Relaxed structures: MgTe2

Films of MgTe2 with (010) faces were cut to different thicknesses. Each has the bulk's composition, and bare surfaces. The in-plane lattice was held at the bulk's, and all atoms relaxed.

MgTe2 (Pnnm), relaxed in HSE06 (our DFT code):
{"group": "Pnnm", "cell": {"a": 5.783, "b": 7.072, "c": 4.438}, "sites": [["Mg", "2a", 0, 0, 0], ["Te", "4g", 0.1906, 0.3843, 0]]}

The (010) surface of MgTe2 (Pnnm), 7.0 Å film, relaxed in HSE06 (our DFT code):
6
Lattice="4.4382 0 0 0 5.7832 0 0 0 18.1708" pbc="T T F"
Te 2.219 4.177 6.447
Mg 0 5.586 7.626
Te 2.219 1.804 7.83
Te 0 4.695 10.341
Mg 2.219 2.694 10.545
Te 0 1.285 11.724

The (010) surface of MgTe2 (Pnnm), 7.0 Å film, relaxed in PBEsol (GPAW):
6
Lattice="4.3982 0 0 0 5.729 0 0 0 18.1708" pbc="T T F"
Te 2.199 4.187 6.482
Mg 0 5.523 7.691
Te 2.199 1.748 7.772
Te 0 4.613 10.399
Mg 2.199 2.659 10.48
Te 0 1.322 11.689

The (010) surface of MgTe2 (Pnnm), 7.0 Å film, relaxed in r2SCAN (our DFT code):
6
Lattice="4.4399 0 0 0 5.8065 0 0 0 18.1708" pbc="T T F"
Te 2.22 4.214 6.458
Mg 0 5.604 7.645
Te 2.22 1.795 7.803
Te 0 4.698 10.368
Mg 2.22 2.701 10.525
Te 0 1.311 11.713

The (010) surface of MgTe2 (Pnnm), 10.6 Å film, relaxed in HSE06 (our DFT code):
9
Lattice="4.4382 0 0 0 5.7832 0 0 0 21.6881" pbc="T T F"
Te 2.219 4.192 6.386
Mg 0 5.733 7.467
Te 2.219 1.939 7.975
Te 0 4.648 10.084
Mg 2.219 2.892 10.844
Te 0 1.135 11.604
Te 2.219 3.844 13.713
Mg 0 0.05 14.221
Te 2.219 1.592 15.302

The (010) surface of MgTe2 (Pnnm), 10.6 Å film, relaxed in PBEsol (GPAW):
9
Lattice="4.3982 0 0 0 5.729 0 0 0 21.6881" pbc="T T F"
Te 2.199 4.185 6.404
Mg 0 5.707 7.485
Te 2.199 1.927 7.995
Te 0 4.589 10.078
Mg 2.199 2.864 10.844
Te 0 1.14 11.61
Te 2.199 3.802 13.693
Mg 0 0.022 14.204
Te 2.199 1.544 15.284

The (010) surface of MgTe2 (Pnnm), 10.6 Å film, relaxed in r2SCAN (our DFT code):
9
Lattice="4.4399 0 0 0 5.8065 0 0 0 21.6881" pbc="T T F"
Te 2.22 4.225 6.37
Mg 0 5.761 7.457
Te 2.22 1.945 7.954
Te 0 4.665 10.077
Mg 2.22 2.903 10.844
Te 0 1.142 11.612
Te 2.22 3.861 13.734
Mg 0 0.046 14.231
Te 2.22 1.581 15.318

The (010) surface of MgTe2 (Pnnm), 14.1 Å film, relaxed in HSE06 (our DFT code):
12
Lattice="4.4382 0 0 0 5.7832 0 0 0 25.2054" pbc="T T F"
Te 2.219 4.153 6.375
Mg 0 5.687 7.464
Te 2.219 1.887 7.946
Te 0 4.626 10.081
Mg 2.219 2.816 10.777
Te 0 1.072 11.671
Te 2.219 3.964 13.535
Mg 0 5.708 14.428
Te 2.219 1.735 15.125
Te 0 4.779 17.26
Mg 2.219 2.795 17.741
Te 0 1.261 18.83

The (010) surface of MgTe2 (Pnnm), 14.1 Å film, relaxed in PBEsol (GPAW):
12
Lattice="4.3982 0 0 0 5.729 0 0 0 25.2054" pbc="T T F"
Te 2.199 4.136 6.405
Mg 0 5.649 7.492
Te 2.199 1.861 7.973
Te 0 4.56 10.087
Mg 2.199 2.778 10.791
Te 0 1.066 11.693
Te 2.199 3.931 13.512
Mg 0 5.642 14.415
Te 2.199 1.696 15.118
Te 0 4.726 17.232
Mg 2.199 2.785 17.713
Te 0 1.272 18.8

The (010) surface of MgTe2 (Pnnm), 14.1 Å film, relaxed in r2SCAN (our DFT code):
12
Lattice="4.4399 0 0 0 5.8065 0 0 0 25.2054" pbc="T T F"
Te 2.22 4.182 6.35
Mg 0 5.712 7.444
Te 2.22 1.89 7.918
Te 0 4.64 10.062
Mg 2.22 2.825 10.769
Te 0 1.075 11.668
Te 2.22 3.978 13.537
Mg 0 5.728 14.437
Te 2.22 1.737 15.144
Te 0 4.793 17.288
Mg 2.22 2.808 17.762
Te 0 1.278 18.855

The (010) surface of MgTe2 (Pnnm), 17.6 Å film, relaxed in HSE06 (our DFT code):
15
Lattice="4.4382 0 0 0 5.7832 0 0 0 28.7227" pbc="T T F"
Te 2.219 4.208 6.366
Mg 0 5.743 7.454
Te 2.219 1.943 7.938
Te 0 4.678 10.07
Mg 2.219 2.873 10.774
Te 0 1.133 11.648
Te 2.219 3.985 13.531
Mg 0 0 14.361
Te 2.219 1.798 15.192
Te 0 4.65 17.074
Mg 2.219 2.91 17.948
Te 0 1.105 18.652
Te 2.219 3.84 20.785
Mg 0 0.04 21.269
Te 2.219 1.575 22.356

The (010) surface of MgTe2 (Pnnm), 17.6 Å film, relaxed in PBEsol (GPAW):
15
Lattice="4.3982 0 0 0 5.729 0 0 0 28.7227" pbc="T T F"
Te 2.199 4.19 6.409
Mg 0 5.704 7.494
Te 2.199 1.917 7.979
Te 0 4.617 10.09
Mg 2.199 2.841 10.797
Te 0 1.136 11.679
Te 2.199 3.958 13.52
Mg 0 0 14.361
Te 2.199 1.771 15.203
Te 0 4.593 17.044
Mg 2.199 2.888 17.925
Te 0 1.112 18.632
Te 2.199 3.812 20.744
Mg 0 0.025 21.229
Te 2.199 1.539 22.314

The (010) surface of MgTe2 (Pnnm), 17.6 Å film, relaxed in r2SCAN (our DFT code):
15
Lattice="4.4399 0 0 0 5.8065 0 0 0 28.7227" pbc="T T F"
Te 2.22 4.233 6.334
Mg 0 5.763 7.427
Te 2.22 1.942 7.903
Te 0 4.689 10.044
Mg 2.22 2.88 10.757
Te 0 1.134 11.638
Te 2.22 4.001 13.521
Mg 0 0 14.361
Te 2.22 1.805 15.202
Te 0 4.673 17.084
Mg 2.22 2.927 17.965
Te 0 1.117 18.678
Te 2.22 3.864 20.82
Mg 0 0.043 21.296
Te 2.22 1.574 22.389
